Relaxed structures: RuIrSi4

Films of RuIrSi4 with (11-20) faces were cut to different thicknesses. Each has the bulk's composition, and bare surfaces. Indices refer to the conventional cell of the ordered crystal (R-3m). On the cubic axes of the simpler crystal in which Ir and Ru aren't told apart, (11-20) is of the type {110}. The in-plane lattice was held at the bulk's, and all atoms relaxed.

RuIrSi4 (R-3m), relaxed in PBE (VASP):
{"group": "R-3m", "cell": {"a": 4.03, "c": 19.774}, "sites": [["Ir", "3a", 0, 0, 0], ["Ru", "3b", 0, 0, 0.5], ["Si", "6c", 0, 0, 0.126], ["Si", "6c", 0, 0, 0.376]]}

The (11-20) surface of RuIrSi4 (R-3m), 4.0 Å film, relaxed in PBE (VASP):
12
Lattice="6.9893 -0.0169 0 -2.3084 6.5885 0 0 0 15.0094" pbc="T T F"
Ru 3.495 -0.008 6.444
Ir -1.154 3.294 6.527
Si 5.791 0.824 6.59
Si -1.11 5.748 6.59
Si 3.543 2.428 6.716
Si 1.138 4.144 6.716
Si 2.292 0.85 8.294
Si 2.389 5.722 8.294
Si 0.044 2.454 8.419
Si 4.637 4.118 8.419
Ir 0 0 8.482
Ru 2.34 3.286 8.565

The (11-20) surface of RuIrSi4 (R-3m), 6.0 Å film, relaxed in PBE (VASP):
18
Lattice="6.9893 -0.0169 0 -2.3084 6.5885 0 0 0 17.0188" pbc="T T F"
Ru 3.495 -0.008 6.478
Si 5.76 0.831 6.581
Ir -1.154 3.294 6.568
Si -1.079 5.74 6.581
Si 3.589 2.37 6.695
Si 1.092 4.202 6.695
Ir 0 0 8.509
Si 2.391 0.767 8.509
Si 0.024 2.456 8.509
Ru 2.34 3.286 8.509
Si 4.657 4.115 8.509
Si 2.29 5.805 8.509
Si 3.589 2.37 10.324
Si 1.092 4.202 10.324
Si 5.76 0.831 10.438
Si -1.079 5.74 10.438
Ru 3.495 -0.008 10.541
Ir -1.154 3.294 10.451

The (11-20) surface of RuIrSi4 (R-3m), 8.0 Å film, relaxed in PBE (VASP):
24
Lattice="6.9893 -0.0169 0 -2.3084 6.5885 0 0 0 19.0283" pbc="T T F"
Ru 3.495 -0.008 6.408
Si 5.75 0.844 6.577
Ir -1.154 3.294 6.57
Si -1.069 5.728 6.577
Si 3.573 2.392 6.706
Si 1.108 4.179 6.706
Si 2.359 0.791 8.393
Si 2.322 5.781 8.393
Ir 0 0 8.487
Si 0.03 2.465 8.516
Si 4.651 4.106 8.516
Ru 2.34 3.286 8.574
Ru 3.495 -0.008 10.454
Si 5.805 0.812 10.513
Ir -1.154 3.294 10.541
Si -1.124 5.76 10.513
Si 3.476 2.487 10.635
Si 1.205 4.085 10.635
Si 2.262 0.885 12.323
Si 2.418 5.687 12.323
Ir 0 0 12.458
Si 0.085 2.433 12.451
Si 4.596 4.138 12.451
Ru 2.34 3.286 12.62
